Monoclinic BaV2O5 from first principles

The starting structure is that of BaTi2O5 (C2), with Ti replaced by V.

VASP relaxed the atoms and the lattice in PBE+U, with PBE PAW potentials (O, V_pv, Ba_sv_GW), a 520 eV cutoff, Gaussian smearing of 0.05 eV, U = 3.25 eV on V d and 6×6×3 k-points along the computed cell's own vectors. r2SCAN was run once at that geometry, with no U, from the same starting spins. The spins are collinear and spin–orbit coupling is left out, so no moment has an orbital part. An atom's moment is the part within a sphere round it, so the atoms' moments needn't add up to the cell's. In a test, such moments on V to Ni lay typically 0.2 to 0.4 μB from measured ordered moments. In a test, a search of spin orders like the one below ended with antiparallel spins for three in four known antiferromagnets, and with parallel ones for seven in eight ferromagnets.

Computing times, on virtual CPUs of a shared server
Method | k-points | Work | Runs | Total CPU time
PBE+U (VASP) | 6×6×3 | 1 cell of 24 atoms, relaxed | 8 | 11 h
r2SCAN (VASP) | 6×6×3 | 1 cell of 24 atoms, fixed geometry | 1 | 4.1 h
A total includes any relaxation, mostly from another method's geometry, and further runs for band edges, spin states, other properties or references, whose cells and meshes can differ.

The PBE+U formation energy is against the pure elements, each relaxed by the same method but with no U on V. It includes the fitted corrections of Wang et al. (2021) that the Materials Project uses: −0.687 eV for each O and −1.700 eV for each V. In a test on known compounds, such values lay typically 0.05 eV per atom from measured enthalpies, and over 0.18 in one case of ten. It doesn't show whether the crystal is stable against other compounds.

The crystal is monoclinic (C2). Its 24-atom cell in extended XYZ format, in Å:
24
Lattice="0 -4.016 0 -8.5281 2.008 0.0271 2.1841 0 -8.9544" pbc="T T T"
O -1.708 -0.037 -7.792
O -3.171 -2.059 -3.579
O -4.829 -0.047 -3.044
O -2.252 -0.046 -1.637
O 0 -0.075 0
O -1.515 -2.055 -5.883
O -4.092 -2.054 -7.291
O -4.636 -2.045 -1.135
O -0.238 -2.105 -1.896
O -6.952 -2.074 -2.552
O -6.107 -0.097 -7.032
O -0.935 -0.056 -3.861
O -3.173 -0.051 -5.348
O -5.409 -2.064 -5.066
O 0.608 -0.066 -6.376
V -0.258 0.161 -1.968
V -1.301 -0.044 -6.131
V -5.043 -2.052 -2.797
V -2.854 -0.058 -3.302
V -6.086 -1.847 -6.959
V -3.49 -2.066 -5.625
Ba -6.33 0.006 -0.212
Ba -0.014 -2.002 -8.716
Ba 1.092 -2.009 -4.477

Spin moments in μB, in the same order of atoms:
PBE+U: 0.07 −0.01 0.01 0.05 0.00 −0.01 −0.05 −0.07 −0.06 0.01 0.06 −0.01 0.01 0.01 −0.01 1.00 −1.01 1.01 −1.00 −1.00 1.00 0.00 0.00 0.00
r2SCAN: 0.08 −0.02 0.01 0.07 0.00 −0.01 −0.07 −0.08 −0.07 0.00 0.07 −0.02 0.02 0.02 0.00 0.96 −0.95 0.95 −0.96 −0.96 0.96 0.00 0.00 0.00

Net spin moment of the 24-atom cell: PBE+U gives 0.00 μB, r2SCAN gives 0.00 μB
Formation energy: PBE+U gives −2.753 eV/atom
Volume: PBE+U gives 12.77 Å³ per atom

In PBE+U the state given has antiparallel spins that cancel, and a gap at the computed k-points. Its spins started with sizes of 3 μB on V. The crystal was first relaxed from a start with parallel spins, and two other patterns of signs were then tried at that geometry. The lower lay 6 meV per atom of V below the first state, so it was relaxed in its turn and is the one given. The first had parallel spins, with a net moment of 6.00 μB for this cell. So small a difference leaves the true order open. The relaxation kept the symmetry of the atoms and their starting spins. Any distortions of under 0.02 Å were then averaged out.